Computed properties of MgBe2ZnSe3S (Cm)

This crystal was modelled from MgCd2ZnSe4 (P-42m; itself made from Cd3ZnSe4 by substitution) by replacing Cd by Be, then replacing 25% of the Se by S in an ordered pattern.

Method
Our DFT code relaxed the cell in r2SCAN, with our DFT code's soft PAW datasets, plane waves to 500 eV, Gaussian smearing of 0.02 eV. That geometry also served for the hybrid HSE06 (VASP). A copy was also relaxed with PBEsol (our DFT code).

Computing times, on virtual CPUs of a shared AMD EPYC server
Method | k-points | One run
r2SCAN (our DFT code) | 4×4×4 | 33 s on 1 CPU
PBEsol (our DFT code) | 4×4×4 | 18 s on 1 CPU
r2SCAN+D3(BJ)-ATM (our DFT code) | 4×4×4 | 22 s on 1 CPU
mBEEF (VASP) | 4×4×4 | not given
HSE06 (VASP) | 3×3×2 | not given
DD-RSH-CAM (our DFT code) | 3×3×2 | 53 s on 1 CPU
One run is the wall time to compute the 8-atom cell from scratch, at fixed geometry with those k-points, plus any analysis of its bands, orbitals and charges, which differs between methods. One run of DD-RSH-CAM (our DFT code) leaves out the run for its permittivity.

The formation energy's elemental references include the S8 molecule.

Structure
data_MgBe2ZnSe3S
_symmetry_space_group_name_H-M 'Cm'
_symmetry_Int_Tables_number 8
_cell_length_a 7.611
_cell_length_b 7.554
_cell_length_c 5.527
_cell_angle_alpha 90
_cell_angle_beta 90.32
_cell_angle_gamma 90
loop_
_atom_site_label
_atom_site_fract_x
_atom_site_fract_y
_atom_site_fract_z
Mg1 0.5098 0 0.9906
Zn1 0.9951 0 0.995
S1 0.7564 0 0.7165
Se1 0.4979 0.2536 0.2819
Se2 0.2447 0 0.7223
Be1 0.2491 0.2572 0.5059

Properties
Property | r2SCAN | HSE06 | PBEsol
Band gap (eV) | 3.05 | 3.55 | 2.40
Formation energy (eV/atom) | −1.040 | n/a | −0.870
Volume per atom (Å³) | 19.86 | n/a | 19.54
Mean static permittivity | 8.2 | n/a | 8.6
Bulk modulus (GPa) | n/a | n/a | 69

In r2SCAN the gap is direct; the valence edge is mainly Se p.

Stability
At 0 K, r2SCAN finds no imaginary vibration at the zone centre. Its r2SCAN energy of mixing from MgBe2ZnSe4 and MgBe2ZnS4 in the P-42m structure is +8 meV/atom.